Computed properties of Hg5ZnS4Te2 (P3m1)

Hg5ZnS4Te2 was modelled from Cd5ZnS4Te2 (P3m1; itself made from CdS by substitution) by replacing Cd by Hg.

How was it computed?
The geometry is from PBEsol (VASP, 450 eV cutoff) under symmetry constraints. Values from the machine-learned potential PET-MAD-S 1.6+D3(BJ) follow a separate relaxation.

Computing times, on virtual CPUs of a shared Intel Xeon server
Method | k-points | One run
PBEsol (VASP) | 7×7×1 | not given
r2SCAN (GPAW) | 7×7×1 | 11 min on 8 CPUs
Hartree-Fock (VASP) | 4×4×1 | not given
PET-MAD-S 1.6+D3(BJ) | n/a | under 1 s on 1 CPU
One run is the wall time to compute the 12-atom cell from scratch, at fixed geometry with those k-points, plus any analysis of its bands, orbitals and charges, which differs between methods.

The formation energy's elemental references include the S8 molecule.

Where are the atoms?
data_Hg5ZnS4Te2
_symmetry_space_group_name_H-M 'P3m1'
_symmetry_Int_Tables_number 156
_cell_length_a 4.237
_cell_length_b 4.237
_cell_length_c 21.048
_cell_angle_alpha 90
_cell_angle_beta 90
_cell_angle_gamma 120
loop_
_atom_site_label
_atom_site_fract_x
_atom_site_fract_y
_atom_site_fract_z
S1 0.3333 0.6667 0.3027
S2 0 0 0.1431
S3 0.3333 0.6667 0.6004
S4 0 0 0.4631
Zn1 0.3333 0.6667 0.49
Hg1 0.3333 0.6667 0.1817
Hg2 0 0 0.0241
Hg3 0 0 0.3417
Hg4 0.3333 0.6667 0.8327
Hg5 0 0 0.6387
Te1 0.3333 0.6667 0.9636
Te2 0 0 0.7721

What does the calculation predict?
Property | PBEsol | PET-MAD-S 1.6+D3(BJ)
Formation energy (eV/atom) | −0.194 | −0.299
Volume per atom (Å³) | 27.27 | 27.34
Bulk modulus (GPa) | 52 | 52
Shear modulus (GPa) | 14 | 14

It has no band gap in PBEsol. Hartree-Fock typically makes a semiconductor's gap 5.9 eV too wide. Hartree-Fock in the program VASP disagrees on the band gap, giving 4.85 eV. GAM in the program VASP disagrees on the volume per atom, giving 30.48 Å³.

What is known of its stability?
At 0 K, PBEsol finds no imaginary vibration at the zone centre, though r2SCAN in the program GPAW finds a vibration that is very soft or unstable.